Crystal record: WNbV2O8 (Pmmm)

WNbV2O8 was derived from WV3O8 (Pmmm; itself made from VO2 by substitution) by replacing 33.3% of the V by Nb in an ordered pattern.

How was it computed?
PBE: plane-wave DFT (VASP), gave the structure
MACE-MPA-0: machine-learned potential, relaxed for itself

Computing times, on virtual CPUs of a shared server
Method | k-points | One run
PBE (VASP) | 12×5×5 | 2.9 min on 8 CPUs
MACE-MPA-0 | n/a | under 1 s on 1 CPU
One run is the wall time to compute the 12-atom cell from scratch, at fixed geometry with those k-points, plus any analysis of its bands, orbitals and charges, which differs between methods.

A machine-learned potential finds that this structure, once disturbed, distorts and gains at least 26 meV per atom. The density of states is a broadened average over interpolated bands, and can be 20% or more from the value at the Fermi level itself. PBE often misses the gap of magnetic compounds like this one. Bulk WNbV2O8 was computed with parallel spins. At its relaxed geometry under PBE, one antiparallel start ends about 115 meV per magnetic atom higher, and no other order was tried.

Where are the atoms?
Orthorhombic, Pmmm (No. 47), with a = 2.920 Å, b = 6.701 Å, c = 6.787 Å
O 2q (0, 0, 0.294), 2p (1/2, 0.289, 1/2), 2r (0, 1/2, 0.197), 2o (1/2, 0.203, 0)
Nb 1a (0, 0, 0)
V 1g (0, 1/2, 1/2), 1f (1/2, 1/2, 0)
W 1d (1/2, 0, 1/2)

What does the calculation predict?
Formation energy (eV/atom): PBE gives −2.281
Spin moment per atom (μB): PBE gives 0.30
Volume per atom (Å³): PBE gives 11.07, MACE-MPA-0 gives 11.60
Density of states within 0.4 eV of E_F (states/eV per atom): PBE gives 0.49

It has no band gap in PBE.

What is known of its stability?
At 0 K, MACE-MPA-0 finds it unstable, with imaginary vibration at the zone centre (down to 189i cm⁻¹).